Relaxed structures: WO3

In WO3, a fraction x of the W atoms was replaced by Mo. Every composition used one cell of 16 atoms with 4 of these sites, and the atoms and the lattice relaxed.

WO3 (P-421m), relaxed in SG4 (VASP):
{"group": "P-42_1m", "cell": {"a": 7.602, "c": 3.867}, "sites": [["O", "4e", 0.2456, 0.7456, 0.5102], ["O", "8f", 0.005, 0.2507, 0.0034], ["W", "4e", 0.2333, 0.7333, 0.0486]]}

WO3 (P-421m), relaxed in AM05 (VASP):
{"group": "P-42_1m", "cell": {"a": 7.599, "c": 3.873}, "sites": [["O", "4e", 0.2452, 0.7452, 0.5099], ["O", "8f", 0.0051, 0.2508, 0.0036], ["W", "4e", 0.2328, 0.7328, 0.0502]]}

WO3 (P-421m), relaxed in PBE0 (our DFT code):
{"group": "P-42_1m", "cell": {"a": 7.539, "c": 3.903}, "sites": [["O", "4e", 0.243, 0.743, 0.5074], ["O", "8f", 0.0056, 0.251, 0.0054], ["W", "4e", 0.2305, 0.7305, 0.0614]]}

MoW3O12 (Cm), relaxed in HSE06 (our DFT code):
{"group": "Cm", "cell": {"a": 10.655, "b": 10.668, "c": 3.913, "beta": 90.04}, "sites": [["Mo", "2a", 0.2735, 0.5, 0.071], ["O", "2a", 0.2425, 0, 0.5056], ["O", "2a", 0.2573, 0.5, 0.504], ["O", "4b", 0.1206, 0.127, 0.0045], ["O", "4b", 0.127, 0.3789, 0.9922], ["O", "4b", 0.3718, 0.1223, 0.9949], ["O", "4b", 0.3772, 0.3735, 0.007], ["O", "4b", 0.4997, 0.2432, 0.4927], ["W", "2a", 0.2306, 0, 0.0609], ["W", "4b", 0.0018, 0.2711, 0.938]]}

MoW3O12 (Cm), relaxed in PBE0 (our DFT code):
{"group": "Cm", "cell": {"a": 10.651, "b": 10.664, "c": 3.915, "beta": 90.04}, "sites": [["Mo", "2a", 0.2734, 0.5, 0.0713], ["O", "2a", 0.2421, 0, 0.5057], ["O", "2a", 0.2576, 0.5, 0.5038], ["O", "4b", 0.1206, 0.1271, 0.0046], ["O", "4b", 0.1271, 0.3789, 0.9922], ["O", "4b", 0.3718, 0.1221, 0.9948], ["O", "4b", 0.3773, 0.3735, 0.0072], ["O", "4b", 0.4996, 0.2429, 0.4926], ["W", "2a", 0.2306, 0, 0.0617], ["W", "4b", 0.0018, 0.2711, 0.9374]]}

MoWO6 (Cmm2), relaxed in HSE06 (our DFT code):
{"group": "Cmm2", "cell": {"a": 10.653, "b": 10.681, "c": 3.918}, "sites": [["Mo", "4d", 0.2262, 0, 0.9301], ["O", "4d", 0.2419, 0, 0.4977], ["O", "4e", 0, 0.2568, 0.5075], ["O", "8f", 0.1217, 0.1262, 0.9937], ["O", "8f", 0.1278, 0.3784, 0.0076], ["W", "4e", 0, 0.273, 0.0621]]}

MoWO6 (Cmm2), relaxed in SG4 (VASP):
{"group": "Cmm2", "cell": {"a": 10.723, "b": 10.744, "c": 3.885}, "sites": [["Mo", "4d", 0.2284, 0, 0.938], ["O", "4d", 0.2436, 0, 0.4937], ["O", "4e", 0, 0.255, 0.512], ["O", "8f", 0.1218, 0.1263, 0.996], ["O", "8f", 0.1281, 0.3784, 0.0063], ["W", "4e", 0, 0.2707, 0.0518]]}

MoWO6 (Cmm2), relaxed in AM05 (VASP):
{"group": "Cmm2", "cell": {"a": 10.721, "b": 10.742, "c": 3.892}, "sites": [["Mo", "4d", 0.2281, 0, 0.937], ["O", "4d", 0.2433, 0, 0.4942], ["O", "4e", 0, 0.2554, 0.5114], ["O", "8f", 0.1217, 0.1263, 0.9957], ["O", "8f", 0.1281, 0.3784, 0.0063], ["W", "4e", 0, 0.271, 0.0534]]}

MoWO6 (Cmm2), relaxed in r2SCAN+rVV10 (our DFT code):
{"group": "Cmm2", "cell": {"a": 10.669, "b": 10.694, "c": 3.904}, "sites": [["Mo", "4d", 0.2267, 0, 0.9311], ["O", "4d", 0.2425, 0, 0.4921], ["O", "4e", 0, 0.2565, 0.5119], ["O", "8f", 0.1211, 0.127, 0.9943], ["O", "8f", 0.1282, 0.3786, 0.0073], ["W", "4e", 0, 0.2727, 0.0616]]}

MoWO6 (Cmm2), relaxed in PBE0 (our DFT code):
{"group": "Cmm2", "cell": {"a": 10.646, "b": 10.673, "c": 3.925}, "sites": [["Mo", "4d", 0.2263, 0, 0.9293], ["O", "4d", 0.2415, 0, 0.4979], ["O", "4e", 0, 0.2572, 0.5074], ["O", "8f", 0.1216, 0.1263, 0.9935], ["O", "8f", 0.1279, 0.3785, 0.0076], ["W", "4e", 0, 0.2729, 0.0631]]}

Mo3WO12 (Cm), relaxed in HSE06 (our DFT code):
{"group": "Cm", "cell": {"a": 10.663, "b": 10.649, "c": 3.943, "beta": 90.06}, "sites": [["Mo", "2a", 0.2762, 0.5, 0.0733], ["Mo", "4b", 0.0015, 0.2749, 0.9279], ["O", "2a", 0.2421, 0, 0.5052], ["O", "2a", 0.2578, 0.5, 0.5037], ["O", "4b", 0.1207, 0.1277, 0.0068], ["O", "4b", 0.1261, 0.3788, 0.9913], ["O", "4b", 0.3729, 0.122, 0.9935], ["O", "4b", 0.3775, 0.373, 0.0095], ["O", "4b", 0.4997, 0.2415, 0.4982], ["W", "2a", 0.2272, 0, 0.0635]]}

Mo3WO12 (Cm), relaxed in PBEsol (our DFT code):
{"group": "Cm", "cell": {"a": 10.705, "b": 10.694, "c": 3.905, "beta": 90.05}, "sites": [["Mo", "2a", 0.2748, 0.5, 0.0683], ["Mo", "4b", 0.0015, 0.2734, 0.9337], ["O", "2a", 0.2432, 0, 0.5101], ["O", "2a", 0.2564, 0.5, 0.5104], ["O", "4b", 0.1205, 0.128, 0.0052], ["O", "4b", 0.1266, 0.3791, 0.9934], ["O", "4b", 0.3724, 0.1217, 0.9948], ["O", "4b", 0.3778, 0.3725, 0.0082], ["O", "4b", 0.4997, 0.2429, 0.4919], ["W", "2a", 0.2285, 0, 0.0568]]}

Mo3WO12 (Cm), relaxed in PBE0 (our DFT code):
{"group": "Cm", "cell": {"a": 10.658, "b": 10.644, "c": 3.947, "beta": 90.06}, "sites": [["Mo", "2a", 0.2762, 0.5, 0.0738], ["Mo", "4b", 0.0015, 0.2749, 0.9274], ["O", "2a", 0.2418, 0, 0.5051], ["O", "2a", 0.258, 0.5, 0.5036], ["O", "4b", 0.1206, 0.1278, 0.0067], ["O", "4b", 0.1262, 0.3788, 0.9912], ["O", "4b", 0.3729, 0.1219, 0.9934], ["O", "4b", 0.3775, 0.373, 0.0096], ["O", "4b", 0.4997, 0.2412, 0.4983], ["W", "2a", 0.2272, 0, 0.0641]]}

MoO3 (P-421m), relaxed in HSE06 (our DFT code):
{"group": "P-42_1m", "cell": {"a": 7.532, "c": 3.967}, "sites": [["Mo", "4e", 0.2237, 0.7237, 0.0737], ["O", "4e", 0.2411, 0.7411, 0.5011], ["O", "8f", 0.0052, 0.2515, 0.0087]]}

MoO3 (P-421m), relaxed in PBEsol (our DFT code):
{"group": "P-42_1m", "cell": {"a": 7.564, "c": 3.919}, "sites": [["Mo", "4e", 0.2251, 0.7251, 0.0678], ["O", "4e", 0.2427, 0.7427, 0.5083], ["O", "8f", 0.0061, 0.2514, 0.0071]]}

MoO3 (P-421m), relaxed in SG4 (VASP):
{"group": "P-42_1m", "cell": {"a": 7.572, "c": 3.92}, "sites": [["Mo", "4e", 0.2254, 0.7254, 0.0666], ["O", "4e", 0.2429, 0.7429, 0.5072], ["O", "8f", 0.0056, 0.2514, 0.0071]]}

MoO3 (P-421m), relaxed in AM05 (VASP):
{"group": "P-42_1m", "cell": {"a": 7.572, "c": 3.929}, "sites": [["Mo", "4e", 0.2251, 0.7251, 0.0674], ["O", "4e", 0.2425, 0.7425, 0.5064], ["O", "8f", 0.0056, 0.2514, 0.0072]]}

MoO3 (P-421m), relaxed in r2SCAN+rVV10 (our DFT code):
{"group": "P-42_1m", "cell": {"a": 7.554, "c": 3.934}, "sites": [["Mo", "4e", 0.2239, 0.7239, 0.0719], ["O", "4e", 0.2422, 0.7422, 0.5082], ["O", "8f", 0.0064, 0.2514, 0.0081]]}

MoO3 (P-421m), relaxed in PBE0 (our DFT code):
{"group": "P-42_1m", "cell": {"a": 7.529, "c": 3.97}, "sites": [["Mo", "4e", 0.2237, 0.7237, 0.0741], ["O", "4e", 0.2409, 0.7409, 0.501], ["O", "8f", 0.0054, 0.2516, 0.0088]]}
